Relaxed structures from a DFT study of H on Sb's site in AlSb (F-43m)

They can include metastable forms and reference structures, such as a clean host or a free molecule. Learned potentials proposed many of the starting structures, and made any amorphous part.

A periodic cell (Al27HSb26, charge +1, net moment 1 μB), relaxed in HSE06:
54
Lattice="9.2372 0 -9.2372 0 9.2372 -9.2372 9.2372 9.2372 0" pbc="T T T"
Sb 13.867 13.87 -16.903
Sb 16.965 16.975 -16.941
H 11.261 10.158 -16.437
Al 12.23 9.278 -15.474
Al 18.463 15.396 -15.403
Sb 10.769 7.703 -13.884
Sb 7.667 10.723 -13.85
Sb 13.812 10.737 -13.897
Sb 16.905 13.862 -13.886
Sb 13.841 16.938 -13.874
Sb 10.81 13.874 -13.837
Al 9.258 9.214 -12.31
Al 12.325 12.272 -12.325
Al 15.374 15.387 -12.338
Sb 10.692 4.632 -10.839
Sb 7.669 7.701 -10.802
Sb 13.84 7.69 -10.786
Sb 4.621 10.722 -10.808
Sb 10.762 10.781 -10.781
Sb 16.901 10.756 -10.812
Sb 7.697 13.864 -10.776
Sb 13.827 13.862 -10.804
Sb 10.773 16.971 -10.751
Al 9.222 6.192 -9.253
Al 12.303 9.234 -9.259
Al 15.348 12.281 -9.294
Al 9.258 0.089 -9.226
Al 6.16 9.216 -9.216
Al 9.233 12.32 -9.238
Al 12.309 15.396 -9.248
Sb 7.638 4.632 -7.781
Sb 4.586 7.706 -7.703
Sb 10.756 7.714 -7.717
Sb 7.689 10.781 -7.711
Sb 13.826 10.782 -7.718
Sb 10.764 13.87 -7.71
Al 6.125 6.172 -6.162
Al 12.289 6.188 -6.184
Al 9.213 9.235 -6.171
Al 15.358 9.229 -6.204
Al 12.294 12.321 -6.18
Al 6.144 12.273 -6.149
Al 8.979 3.324 -5.948
Sb 4.603 4.612 -4.634
Sb 7.687 7.69 -4.632
Sb 10.756 10.781 -4.649
Al 6.153 3.107 -3.082
Al 3.073 6.171 -3.11
Al 9.224 6.19 -3.059
Al 6.122 9.219 -3.113
Al 12.272 9.227 -3.12
Al 9.179 12.283 -3.129
Al 3.275 3.314 -0.254
Al 6.176 6.19 -0.012

A periodic cell (Al27HSb26), relaxed in HSE06:
54
Lattice="9.2372 0 -9.2372 0 9.2372 -9.2372 9.2372 9.2372 0" pbc="T T T"
H 9.988 10.315 -17.635
Sb 16.937 16.937 -16.975
Sb 13.892 13.863 -16.894
Al 9.242 6.194 -15.404
Al 6.184 9.218 -15.399
Al 11.916 9.733 -15.39
Al 9.794 11.81 -15.42
Al 12.309 15.385 -15.356
Sb 10.753 7.779 -13.876
Sb 7.806 10.715 -13.889
Sb 10.808 13.784 -13.857
Sb 16.94 13.893 -13.858
Sb 13.822 10.804 -13.838
Sb 13.883 16.923 -13.846
Al 6.165 6.155 -12.269
Al 9.211 9.181 -12.221
Al 12.383 12.37 -12.232
Sb 10.733 4.638 -10.861
Sb 4.683 10.722 -10.857
Sb 16.863 10.758 -10.871
Sb 13.846 7.684 -10.796
Sb 10.796 10.779 -10.767
Sb 7.715 13.841 -10.798
Sb 10.75 16.932 -10.804
Sb 7.684 7.648 -10.665
Sb 13.901 13.899 -10.664
Al 18.413 9.272 -9.322
Al 6.25 3.085 -9.201
Al 9.236 6.072 -9.16
Al 3.089 6.248 -9.198
Al 6.125 9.218 -9.164
Al 12.333 9.235 -9.232
Al 9.261 12.32 -9.233
Sb 10.802 7.673 -7.702
Sb 7.709 10.785 -7.698
Sb 13.895 10.77 -7.706
Sb 10.784 13.891 -7.704
Sb 7.93 4.382 -7.568
Sb 4.44 7.896 -7.588
Al 6.178 6.14 -6.251
Al 9.243 9.211 -6.183
Al 12.33 12.315 -6.203
Al 6.183 12.289 -6.118
Sb 4.641 4.624 -4.675
Sb 7.692 7.665 -4.668
Sb 10.786 10.774 -4.668
Al 6.237 3.091 -3.178
Al 3.094 6.196 -3.165
Al 6.118 9.197 -3.152
Al 9.244 6.127 -3.129
Al 12.285 9.211 -3.119
Al 9.209 12.269 -3.136
Al 3.361 3.338 -0.3
Al 6.175 6.156 -0.036

A periodic cell (Al27HSb26, charge -1, net moment 1 μB), relaxed in HSE06:
54
Lattice="9.2372 0 -9.2372 0 9.2372 -9.2372 9.2372 9.2372 0" pbc="T T T"
Al 15.335 15.348 -18.391
Al 11.433 11.706 -17.906
Sb 13.612 13.658 -17.039
Sb 17.038 17.075 -17.048
H 11.863 10.396 -16.421
Al 9.241 6.255 -15.448
Al 15.337 12.391 -15.436
Al 12.351 15.375 -15.435
Sb 7.777 10.883 -13.978
Sb 10.829 7.74 -13.881
Sb 10.773 13.887 -13.878
Sb 16.934 13.922 -13.93
Sb 13.873 16.983 -13.929
Sb 13.954 10.806 -13.782
Al 9.248 9.303 -12.396
Al 15.398 15.445 -12.374
Al 9.221 3.176 -12.337
Al 3.112 9.246 -12.326
Al 12.32 12.342 -12.337
Al 9.214 15.39 -12.283
Al 12.277 6.111 -12.242
Al 15.426 9.214 -12.249
Al 6.086 12.274 -12.236
Sb 7.692 7.777 -10.85
Sb 10.779 10.803 -10.79
Sb 16.952 10.831 -10.8
Sb 13.852 13.913 -10.815
Sb 10.769 16.981 -10.79
Sb 13.845 7.676 -10.737
Sb 7.652 13.85 -10.744
Sb 10.791 4.51 -10.645
Sb 4.391 10.818 -10.592
Al 3.073 6.197 -9.255
Al 9.214 6.196 -9.322
Al 6.122 9.267 -9.281
Al 15.385 12.356 -9.278
Al 9.503 0.352 -9.236
Al 12.302 9.249 -9.229
Al 9.225 12.318 -9.226
Sb 7.683 4.675 -7.742
Sb 4.687 7.658 -7.697
Sb 10.756 7.695 -7.707
Sb 7.657 10.794 -7.695
Sb 13.863 10.809 -7.717
Sb 10.774 13.887 -7.709
Al 9.439 3.15 -6.441
Al 6.226 0.036 -6.207
Al 9.235 9.263 -6.171
Al 12.299 12.321 -6.163
Al 6.166 6.128 -6.1
Al 3.268 9.262 -6.131
Sb 4.594 4.595 -4.575
Sb 7.71 7.708 -4.606
Sb 10.759 10.799 -4.603

A periodic cell (Al27HSb26, charge -2), relaxed in HSE06:
54
Lattice="9.2372 0 -9.2372 0 9.2372 -9.2372 9.2372 9.2372 0" pbc="T T T"
Al 15.31 15.319 -18.367
Al 11.369 10.86 -17.534
Sb 13.622 13.615 -17.114
Sb 17.016 17.005 -17.045
H 10.343 11.965 -16.546
Al 15.339 12.411 -15.47
Al 12.413 15.321 -15.477
Al 15.452 18.464 -15.451
Al 9.249 6.224 -15.427
Sb 10.867 7.771 -13.96
Sb 7.698 10.81 -13.871
Sb 13.922 10.778 -13.873
Sb 16.972 13.855 -13.918
Sb 13.889 16.928 -13.92
Sb 10.816 13.904 -13.831
Al 9.282 9.23 -12.388
Al 15.441 15.394 -12.376
Al 9.29 3.18 -12.282
Al 12.19 6.093 -12.253
Al 3.134 9.196 -12.316
Al 15.373 9.209 -12.302
Al 12.349 12.288 -12.341
Al 9.19 15.346 -12.291
Al 6.012 12.226 -12.179
Sb 16.942 10.782 -10.854
Sb 13.838 7.628 -10.775
Sb 7.746 7.697 -10.827
Sb 10.786 10.77 -10.786
Sb 13.88 13.864 -10.814
Sb 10.766 16.892 -10.83
Sb 7.627 13.816 -10.739
Sb 10.924 4.401 -10.573
Sb 4.382 10.743 -10.541
Al 9.297 6.094 -9.343
Al 6.15 9.193 -9.293
Al 15.407 12.288 -9.281
Al 12.33 15.394 -9.259
Al 12.312 9.191 -9.245
Al 9.221 12.288 -9.227
Sb 7.659 4.666 -7.746
Sb 10.772 7.646 -7.703
Sb 4.659 7.653 -7.689
Sb 7.661 10.755 -7.697
Sb 13.852 10.77 -7.718
Sb 10.78 13.854 -7.708
Al 3.138 9.424 -6.352
Al 9.229 3.248 -6.161
Al 9.245 9.226 -6.17
Al 6.124 6.108 -6.115
Al 12.298 12.287 -6.148
Sb 4.569 4.582 -4.553
Sb 7.69 7.677 -4.618
Sb 10.768 10.755 -4.585
Al 0.183 0.185 -0.071

A periodic cell (Al27HSb26, charge -3, net moment 1 μB), relaxed in HSE06:
54
Lattice="9.2372 0 -9.2372 0 9.2372 -9.2372 9.2372 9.2372 0" pbc="T T T"
Al 9.422 9.449 -18.227
Sb 13.898 13.919 -16.978
Sb 16.985 17.025 -16.884
Al 10.726 11.335 -16.441
Al 9.228 6.177 -15.353
Al 12.084 9.374 -15.434
Al 15.353 12.325 -15.389
Al 12.288 15.328 -15.362
Al 6.191 9.283 -15.27
Sb 10.654 13.565 -14.186
Sb 7.788 10.91 -13.928
Sb 10.736 7.733 -13.793
Sb 13.851 10.741 -13.848
Sb 16.906 13.86 -13.831
Sb 13.807 16.933 -13.842
Al 9.348 15.26 -12.463
Al 12.274 12.373 -12.407
Al 9.238 3.106 -12.272
Al 12.335 6.207 -12.32
Al 3.058 9.226 -12.253
Al 9.104 9.282 -12.315
Al 6.155 12.244 -12.31
Al 15.348 15.403 -12.28
Sb 10.757 4.724 -10.781
Sb 13.898 7.741 -10.764
Sb 10.771 10.783 -10.804
Sb 13.825 13.825 -10.761
Sb 7.722 13.864 -10.822
Sb 10.7 16.932 -10.767
Sb 7.63 7.726 -10.725
Sb 16.99 10.793 -10.689
Sb 4.502 10.856 -10.681
Al 3.071 6.192 -9.25
Al 6.237 3.184 -9.164
Al 9.129 6.147 -9.18
Al 6.06 9.262 -9.2
Al 12.326 9.28 -9.22
Al 9.24 12.321 -9.247
Al 6.261 15.46 -9.233
Al 12.115 3.151 -9.097
H 9.25 1.528 -7.789
Sb 10.786 7.695 -7.704
Sb 7.685 10.786 -7.69
Sb 13.9 10.798 -7.673
Sb 10.771 13.871 -7.681
Sb 4.524 7.752 -7.626
Sb 7.87 4.501 -7.531
Al 6.195 6.135 -6.246
Al 9.244 9.23 -6.152
Al 3.099 3.094 -6.14
Sb 4.649 4.646 -4.605
Sb 7.715 7.665 -4.618
Sb 10.775 10.792 -4.596
Al 6.234 9.28 -3.059

A periodic cell (Al27HSb26, charge -4), relaxed in HSE06:
54
Lattice="9.2372 0 -9.2372 0 9.2372 -9.2372 9.2372 9.2372 0" pbc="T T T"
Al 15.503 15.485 -18.416
Al 9.808 9.627 -18.005
Sb 13.843 13.855 -17.046
Sb 17.065 17.102 -16.927
H 9.208 10.9 -16.747
Al 10.675 11.503 -16.275
Al 11.984 9.37 -15.611
Al 15.3 12.299 -15.412
Al 12.292 15.29 -15.4
Al 18.43 15.42 -15.378
Al 6.23 9.275 -15.288
Sb 10.647 13.585 -14.155
Sb 13.81 10.668 -13.902
Sb 7.732 10.941 -13.871
Sb 16.896 13.82 -13.868
Sb 13.825 16.904 -13.894
Sb 10.729 7.743 -13.839
Al 12.294 12.333 -12.436
Al 9.349 15.273 -12.446
Al 9.217 3.083 -12.272
Al 12.323 6.236 -12.316
Al 9.104 9.287 -12.339
Al 15.5 9.347 -12.26
Al 6.106 12.256 -12.257
Al 15.352 15.371 -12.314
Al 12.287 18.396 -12.292
Sb 10.756 4.702 -10.792
Sb 7.641 7.703 -10.761
Sb 13.917 7.755 -10.759
Sb 10.768 10.78 -10.809
Sb 13.851 13.781 -10.782
Sb 7.7 13.888 -10.803
Sb 10.68 16.921 -10.788
Sb 4.462 10.806 -10.693
Sb 17.113 10.735 -10.603
Al 9.229 12.325 -9.255
Al 12.306 15.406 -9.318
Al 6.288 3.152 -9.185
Al 9.134 6.137 -9.193
Al 6.065 9.236 -9.231
Al 12.336 9.284 -9.221
Al 11.997 2.996 -9.114
Sb 4.513 7.732 -7.672
Sb 10.784 7.692 -7.713
Sb 7.672 10.774 -7.707
Sb 13.916 10.805 -7.672
Sb 10.769 13.878 -7.696
Sb 7.845 4.538 -7.524
Al 6.182 6.169 -6.232
Al 9.236 9.226 -6.156
Al 3.099 3.102 -6.149
Sb 4.635 4.662 -4.596
Sb 7.707 7.688 -4.594
Sb 10.781 10.786 -4.607

A periodic cell (Al27HSb26, charge +2), relaxed in DD-RSH-CAM:
54
Lattice="9.2372 0 -9.2372 0 9.2372 -9.2372 9.2372 9.2372 0" pbc="T T T"
Al 12.221 12.242 -18.381
H 11.272 11.323 -17.435
Sb 13.822 13.831 -16.952
Sb 16.897 16.886 -16.896
Sb 10.735 7.655 -13.826
Sb 7.679 10.725 -13.838
Sb 13.89 10.858 -13.829
Sb 10.85 13.89 -13.827
Sb 16.93 13.866 -13.847
Sb 13.858 16.944 -13.848
Al 6.168 6.178 -12.319
Al 9.258 9.246 -12.276
Al 12.304 12.305 -12.255
Sb 7.697 7.709 -10.777
Sb 13.856 7.703 -10.78
Sb 16.912 10.854 -10.807
Sb 7.703 13.847 -10.78
Sb 13.864 13.88 -10.778
Sb 10.835 16.914 -10.797
Sb 10.794 4.599 -10.745
Sb 4.583 10.793 -10.738
Sb 10.779 10.772 -10.744
Al 9.27 6.189 -9.265
Al 6.179 9.274 -9.257
Al 12.311 9.213 -9.231
Al 9.219 12.301 -9.234
Al 15.34 12.301 -9.22
Al 12.29 15.342 -9.211
Sb 7.674 4.651 -7.768
Sb 4.642 7.677 -7.758
Sb 10.772 7.702 -7.688
Sb 7.698 10.776 -7.686
Sb 13.825 10.769 -7.698
Sb 10.771 13.812 -7.692
Al 12.348 6.186 -6.186
Al 9.243 9.243 -6.16
Al 15.355 9.241 -6.176
Al 6.18 12.352 -6.193
Al 9.25 15.344 -6.173
Al 3.076 3.063 -6.141
Al 6.161 6.157 -6.138
Al 8.968 3.379 -5.883
Al 3.398 8.939 -5.841
Sb 4.62 4.611 -4.626
Sb 7.704 7.708 -4.622
Sb 10.769 10.775 -4.616
Al 3.1 0.035 -3.095
Al 0.037 3.114 -3.098
Al 6.13 3.084 -3.053
Al 3.101 6.12 -3.051
Al 9.219 6.156 -3.08
Al 6.16 9.226 -3.08
Al 8.916 8.931 -0.319
Al 6.123 6.115 -0.026

A periodic cell (Al27HSb26, charge +1, net moment 1 μB), relaxed in DD-RSH-CAM:
54
Lattice="9.2372 0 -9.2372 0 9.2372 -9.2372 9.2372 9.2372 0" pbc="T T T"
Sb 13.869 13.872 -16.905
Sb 16.967 16.976 -16.934
H 11.235 10.164 -16.462
Al 12.229 9.272 -15.475
Al 18.465 15.393 -15.399
Sb 10.77 7.7 -13.879
Sb 13.813 10.734 -13.896
Sb 16.902 13.863 -13.886
Sb 13.842 16.938 -13.875
Sb 7.67 10.725 -13.849
Sb 10.809 13.876 -13.834
Al 9.257 9.214 -12.309
Al 12.326 12.273 -12.326
Al 15.372 15.388 -12.338
Sb 10.689 4.633 -10.838
Sb 7.668 7.701 -10.803
Sb 13.839 7.691 -10.784
Sb 4.622 10.724 -10.806
Sb 10.762 10.783 -10.783
Sb 16.903 10.761 -10.811
Sb 7.7 13.863 -10.773
Sb 13.828 13.861 -10.806
Sb 10.78 16.972 -10.75
Al 9.221 6.194 -9.254
Al 12.3 9.235 -9.259
Al 15.346 12.282 -9.293
Al 9.258 0.087 -9.226
Al 6.16 9.216 -9.217
Al 9.234 12.319 -9.237
Al 12.313 15.393 -9.247
Sb 7.638 4.632 -7.784
Sb 4.59 7.703 -7.702
Sb 10.756 7.714 -7.716
Sb 7.687 10.782 -7.711
Sb 13.823 10.782 -7.718
Sb 10.765 13.87 -7.71
Al 6.128 6.169 -6.159
Al 12.289 6.186 -6.183
Al 9.212 9.235 -6.173
Al 15.358 9.233 -6.201
Al 12.294 12.322 -6.179
Al 6.142 12.274 -6.148
Al 8.99 3.317 -5.96
Sb 10.756 10.78 -4.651
Sb 4.602 4.611 -4.634
Sb 7.689 7.691 -4.634
Al 6.153 3.11 -3.082
Al 3.076 6.167 -3.107
Al 9.221 6.193 -3.057
Al 6.125 9.216 -3.111
Al 12.276 9.229 -3.122
Al 9.18 12.284 -3.132
Al 3.263 3.306 -0.244
Al 6.179 6.193 -0.015

A periodic cell (Al27HSb26), relaxed in DD-RSH-CAM:
54
Lattice="9.2372 0 -9.2372 0 9.2372 -9.2372 9.2372 9.2372 0" pbc="T T T"
H 9.991 10.32 -17.625
Sb 16.939 16.94 -16.975
Sb 13.891 13.863 -16.893
Al 9.243 6.194 -15.404
Al 6.184 9.219 -15.398
Al 11.917 9.734 -15.402
Al 9.795 11.807 -15.434
Al 12.309 15.383 -15.356
Sb 10.754 7.783 -13.879
Sb 7.809 10.716 -13.892
Sb 10.804 13.78 -13.861
Sb 16.94 13.894 -13.859
Sb 13.819 10.802 -13.841
Sb 13.883 16.923 -13.846
Al 6.165 6.155 -12.269
Al 9.21 9.18 -12.22
Al 12.383 12.371 -12.233
Sb 10.733 4.636 -10.86
Sb 4.682 10.722 -10.857
Sb 16.864 10.758 -10.87
Sb 13.845 7.684 -10.796
Sb 10.796 10.779 -10.768
Sb 7.715 13.841 -10.798
Sb 10.75 16.934 -10.801
Sb 7.684 7.647 -10.663
Sb 13.901 13.899 -10.664
Al 18.419 9.28 -9.315
Al 6.25 3.085 -9.2
Al 9.237 6.071 -9.159
Al 3.089 6.248 -9.198
Al 6.125 9.219 -9.164
Al 12.333 9.235 -9.232
Al 9.262 12.32 -9.233
Sb 10.802 7.673 -7.703
Sb 7.709 10.786 -7.698
Sb 13.895 10.771 -7.707
Sb 10.784 13.891 -7.704
Sb 7.933 4.38 -7.566
Sb 4.44 7.897 -7.588
Al 6.178 6.14 -6.252
Al 9.243 9.211 -6.184
Al 12.329 12.315 -6.203
Al 6.183 12.289 -6.117
Sb 4.64 4.624 -4.676
Sb 7.692 7.665 -4.668
Sb 10.786 10.774 -4.668
Al 6.237 3.092 -3.179
Al 3.093 6.196 -3.165
Al 6.118 9.196 -3.152
Al 9.243 6.127 -3.129
Al 12.285 9.211 -3.119
Al 9.209 12.269 -3.137
Al 3.349 3.326 -0.288
Al 6.175 6.156 -0.035

A periodic cell (Al27HSb26, charge -1, net moment 1 μB), relaxed in DD-RSH-CAM:
54
Lattice="9.2372 0 -9.2372 0 9.2372 -9.2372 9.2372 9.2372 0" pbc="T T T"
Al 15.334 15.347 -18.388
Al 11.438 11.699 -17.897
Sb 17.039 17.077 -17.051
Sb 13.608 13.654 -17.048
H 11.856 10.4 -16.427
Al 9.24 6.257 -15.449
Al 15.334 12.393 -15.439
Al 12.352 15.372 -15.437
Sb 7.778 10.886 -13.979
Sb 10.831 7.742 -13.884
Sb 10.77 13.885 -13.88
Sb 16.935 13.921 -13.931
Sb 13.873 16.983 -13.93
Sb 13.953 10.805 -13.785
Al 9.248 9.304 -12.399
Al 15.398 15.445 -12.374
Al 9.223 3.179 -12.334
Al 3.113 9.247 -12.325
Al 12.319 12.341 -12.339
Al 9.215 15.389 -12.282
Al 12.274 6.11 -12.241
Al 15.426 9.214 -12.248
Al 6.086 12.273 -12.234
Sb 7.692 7.778 -10.85
Sb 10.779 10.803 -10.79
Sb 16.956 10.829 -10.796
Sb 13.851 13.913 -10.815
Sb 10.766 16.984 -10.788
Sb 13.846 7.674 -10.737
Sb 7.651 13.851 -10.743
Sb 10.8 4.502 -10.637
Sb 4.387 10.824 -10.588
Al 3.072 6.199 -9.255
Al 9.216 6.193 -9.325
Al 6.121 9.268 -9.281
Al 15.386 12.355 -9.279
Al 9.508 0.354 -9.226
Al 12.302 9.248 -9.229
Al 9.225 12.318 -9.226
Sb 7.686 4.673 -7.74
Sb 4.685 7.66 -7.696
Sb 10.756 7.693 -7.708
Sb 7.655 10.794 -7.694
Sb 13.863 10.809 -7.717
Sb 10.774 13.887 -7.709
Al 9.443 3.141 -6.444
Al 6.228 0.036 -6.208
Al 9.235 9.263 -6.171
Al 12.299 12.32 -6.163
Al 6.166 6.127 -6.1
Al 3.258 9.273 -6.141
Sb 4.593 4.595 -4.573
Sb 7.711 7.709 -4.606
Sb 10.759 10.8 -4.601

A periodic cell (Al27HSb26, charge -2), relaxed in DD-RSH-CAM:
54
Lattice="9.2372 0 -9.2372 0 9.2372 -9.2372 9.2372 9.2372 0" pbc="T T T"
Al 15.31 15.317 -18.374
Al 11.363 10.856 -17.525
Sb 13.622 13.614 -17.109
Sb 17.01 17.002 -17.045
H 10.349 11.959 -16.548
Al 15.345 12.406 -15.466
Al 12.406 15.325 -15.476
Al 15.453 18.468 -15.451
Al 9.253 6.226 -15.43
Sb 10.865 7.769 -13.952
Sb 7.696 10.817 -13.871
Sb 13.917 10.778 -13.872
Sb 16.974 13.861 -13.918
Sb 13.892 16.928 -13.925
Sb 10.817 13.898 -13.831
Al 9.279 9.236 -12.389
Al 15.438 15.394 -12.375
Al 9.287 3.174 -12.285
Al 12.199 6.091 -12.254
Al 3.133 9.194 -12.32
Al 15.377 9.212 -12.306
Al 12.348 12.287 -12.338
Al 9.195 15.348 -12.293
Al 6.011 12.228 -12.177
Sb 13.842 7.637 -10.778
Sb 7.75 7.696 -10.831
Sb 10.786 10.769 -10.787
Sb 16.942 10.781 -10.848
Sb 13.878 13.865 -10.811
Sb 10.767 16.895 -10.825
Sb 7.634 13.817 -10.743
Sb 10.919 4.405 -10.574
Sb 4.379 10.739 -10.538
Al 9.294 6.098 -9.336
Al 6.155 9.191 -9.294
Al 15.404 12.287 -9.28
Al 12.328 15.394 -9.257
Al 12.311 9.193 -9.245
Al 9.223 12.286 -9.229
Sb 7.657 4.662 -7.746
Sb 4.657 7.657 -7.692
Sb 10.768 7.655 -7.7
Sb 7.664 10.753 -7.698
Sb 13.852 10.769 -7.718
Sb 10.78 13.852 -7.709
Al 3.135 9.42 -6.346
Al 9.234 3.243 -6.168
Al 9.241 9.226 -6.166
Al 12.299 12.287 -6.151
Al 6.125 6.111 -6.119
Sb 4.574 4.581 -4.56
Sb 7.689 7.674 -4.617
Sb 10.77 10.755 -4.589
Al 0.18 0.182 -0.066

A periodic cell (Al27HSb26, charge -3, net moment 1 μB), relaxed in DD-RSH-CAM:
54
Lattice="9.2372 0 -9.2372 0 9.2372 -9.2372 9.2372 9.2372 0" pbc="T T T"
Al 9.429 9.454 -18.22
Sb 13.896 13.919 -16.98
Sb 16.987 17.03 -16.884
Al 10.713 11.342 -16.436
Al 9.228 6.177 -15.353
Al 12.077 9.377 -15.441
Al 15.35 12.324 -15.389
Al 12.284 15.323 -15.359
Al 6.193 9.285 -15.268
Sb 10.639 13.559 -14.194
Sb 7.799 10.921 -13.939
Sb 10.737 7.736 -13.794
Sb 13.846 10.739 -13.85
Sb 16.906 13.86 -13.831
Sb 13.805 16.933 -13.844
Al 9.351 15.26 -12.464
Al 12.27 12.376 -12.412
Al 9.237 3.105 -12.27
Al 12.336 6.207 -12.321
Al 3.057 9.226 -12.252
Al 9.102 9.285 -12.318
Al 6.158 12.243 -12.312
Al 15.346 15.403 -12.279
Sb 10.756 4.725 -10.779
Sb 13.899 7.742 -10.764
Sb 10.772 10.784 -10.807
Sb 13.824 13.821 -10.76
Sb 7.723 13.865 -10.824
Sb 10.695 16.935 -10.764
Sb 7.632 7.726 -10.724
Sb 16.992 10.791 -10.684
Sb 4.5 10.859 -10.68
Al 3.071 6.194 -9.251
Al 6.242 3.187 -9.161
Al 9.126 6.143 -9.175
Al 6.059 9.262 -9.199
Al 12.326 9.28 -9.22
Al 9.24 12.321 -9.247
Al 6.263 15.461 -9.233
Al 12.109 3.147 -9.093
H 9.256 1.524 -7.795
Sb 10.786 7.693 -7.704
Sb 7.685 10.786 -7.689
Sb 13.903 10.799 -7.673
Sb 10.772 13.872 -7.681
Sb 4.524 7.752 -7.622
Sb 7.885 4.487 -7.517
Al 6.2 6.131 -6.25
Al 9.244 9.229 -6.152
Al 3.1 3.093 -6.14
Sb 4.652 4.647 -4.606
Sb 7.715 7.663 -4.617
Sb 10.775 10.792 -4.596
Al 6.235 9.282 -3.059

A periodic cell (Al27HSb26, charge -4), relaxed in DD-RSH-CAM:
54
Lattice="9.2372 0 -9.2372 0 9.2372 -9.2372 9.2372 9.2372 0" pbc="T T T"
Al 15.504 15.485 -18.415
Al 9.808 9.63 -18.002
Sb 13.84 13.853 -17.049
Sb 17.068 17.107 -16.93
H 9.215 10.893 -16.754
Al 10.664 11.507 -16.271
Al 11.981 9.373 -15.616
Al 15.297 12.298 -15.412
Al 12.289 15.286 -15.399
Al 18.429 15.421 -15.378
Al 6.234 9.278 -15.287
Sb 10.635 13.581 -14.159
Sb 13.806 10.664 -13.904
Sb 7.742 10.954 -13.882
Sb 16.896 13.818 -13.869
Sb 13.825 16.904 -13.897
Sb 10.729 7.746 -13.841
Al 12.291 12.335 -12.441
Al 9.35 15.274 -12.445
Al 9.216 3.081 -12.27
Al 12.324 6.238 -12.317
Al 9.102 9.29 -12.342
Al 15.501 9.349 -12.26
Al 6.108 12.255 -12.258
Al 15.351 15.37 -12.314
Al 12.287 18.394 -12.291
Sb 10.757 4.703 -10.791
Sb 7.643 7.702 -10.761
Sb 13.919 7.756 -10.759
Sb 10.769 10.781 -10.811
Sb 13.851 13.777 -10.78
Sb 7.701 13.889 -10.804
Sb 10.672 16.927 -10.782
Sb 4.46 10.808 -10.691
Sb 17.117 10.73 -10.598
Al 9.229 12.325 -9.256
Al 12.305 15.407 -9.32
Al 6.294 3.153 -9.183
Al 9.132 6.132 -9.189
Al 6.065 9.236 -9.23
Al 12.336 9.285 -9.22
Al 11.991 2.993 -9.111
Sb 4.512 7.732 -7.669
Sb 10.785 7.69 -7.713
Sb 7.672 10.774 -7.706
Sb 13.919 10.806 -7.672
Sb 10.769 13.88 -7.697
Sb 7.859 4.525 -7.511
Al 6.187 6.166 -6.234
Al 9.236 9.225 -6.156
Al 3.1 3.102 -6.149
Sb 4.637 4.663 -4.597
Sb 7.706 7.687 -4.593
Sb 10.781 10.786 -4.606

A periodic cell (Al27HSb26, charge -1, net moment 1 μB), relaxed in HSE06:
54
Lattice="9.2372 0 -9.2372 0 9.2372 -9.2372 9.2372 9.2372 0" pbc="T T T"
Al 15.336 15.331 -18.4
Al 11.687 11.427 -17.939
Sb 13.635 13.604 -17.02
Sb 17.074 17.033 -17.037
H 10.44 12.004 -16.447
Al 6.259 9.253 -15.457
Al 15.379 12.35 -15.428
Al 12.366 15.336 -15.427
Sb 10.879 7.761 -13.959
Sb 13.939 16.924 -13.954
Sb 7.748 10.834 -13.885
Sb 13.868 10.767 -13.893
Sb 16.984 13.863 -13.91
Sb 10.8 13.958 -13.755
Al 6.215 6.158 -12.371
Al 9.311 9.247 -12.395
Al 12.405 18.432 -12.374
Al 9.26 3.111 -12.301
Al 15.391 9.239 -12.294
Al 12.349 12.309 -12.334
Al 12.262 6.086 -12.238
Al 6.1 12.278 -12.237
Al 9.203 15.434 -12.238
Sb 7.797 7.68 -10.85
Sb 13.853 7.66 -10.762
Sb 10.808 10.776 -10.786
Sb 16.991 10.757 -10.771
Sb 13.914 13.853 -10.815
Sb 10.839 16.952 -10.801
Sb 4.514 10.716 -10.66
Sb 7.67 13.838 -10.73
Sb 10.853 4.388 -10.578
Al 6.196 3.063 -9.257
Al 9.277 6.103 -9.273
Al 6.23 9.199 -9.316
Al 12.358 15.379 -9.278
Al 12.325 9.216 -9.23
Al 0.366 9.499 -9.228
Al 9.258 12.298 -9.229
Sb 4.664 7.702 -7.758
Sb 7.638 4.692 -7.702
Sb 10.786 7.667 -7.695
Sb 7.7 10.764 -7.705
Sb 13.877 10.778 -7.712
Sb 10.808 13.865 -7.716
Al 3.095 9.423 -6.43
Al 0.037 6.215 -6.194
Al 9.258 9.233 -6.166
Al 12.322 12.301 -6.162
Al 9.274 3.3 -6.142
Al 6.112 6.182 -6.108
Sb 4.594 4.598 -4.577
Sb 7.699 7.713 -4.606
Sb 10.794 10.764 -4.608

A periodic cell (Al27HSb26, charge -1, net moment 1 μB), relaxed in DD-RSH-CAM:
54
Lattice="9.2372 0 -9.2372 0 9.2372 -9.2372 9.2372 9.2372 0" pbc="T T T"
Al 15.335 15.331 -18.399
Al 11.68 11.431 -17.923
Sb 13.631 13.599 -17.028
Sb 17.074 17.032 -17.039
H 10.445 12.007 -16.454
Al 6.26 9.253 -15.458
Al 15.375 12.35 -15.43
Al 12.368 15.334 -15.429
Sb 10.881 7.761 -13.961
Sb 13.939 16.925 -13.955
Sb 7.752 10.835 -13.89
Sb 13.865 10.764 -13.896
Sb 16.983 13.86 -13.91
Sb 10.801 13.959 -13.755
Al 6.215 6.158 -12.371
Al 9.312 9.247 -12.397
Al 12.408 18.434 -12.371
Al 9.26 3.11 -12.299
Al 15.391 9.239 -12.295
Al 12.35 12.308 -12.336
Al 12.262 6.085 -12.237
Al 6.101 12.276 -12.237
Al 9.201 15.435 -12.236
Sb 7.798 7.68 -10.851
Sb 13.853 7.66 -10.761
Sb 10.808 10.776 -10.787
Sb 16.993 10.754 -10.769
Sb 13.914 13.852 -10.816
Sb 10.838 16.955 -10.799
Sb 4.509 10.724 -10.653
Sb 7.669 13.837 -10.729
Sb 10.858 4.383 -10.573
Al 6.197 3.062 -9.258
Al 9.278 6.102 -9.273
Al 6.228 9.2 -9.318
Al 12.359 15.38 -9.279
Al 12.324 9.215 -9.229
Al 0.368 9.501 -9.218
Al 9.258 12.298 -9.229
Sb 4.663 7.703 -7.757
Sb 7.639 4.692 -7.702
Sb 10.786 7.666 -7.694
Sb 7.698 10.764 -7.706
Sb 13.878 10.778 -7.712
Sb 10.808 13.867 -7.716
Al 3.086 9.428 -6.438
Al 9.283 3.298 -6.151
Al 0.035 6.215 -6.193
Al 9.258 9.235 -6.166
Al 12.321 12.3 -6.162
Al 6.111 6.182 -6.106
Sb 4.594 4.597 -4.575
Sb 7.699 7.713 -4.606
Sb 10.795 10.764 -4.606
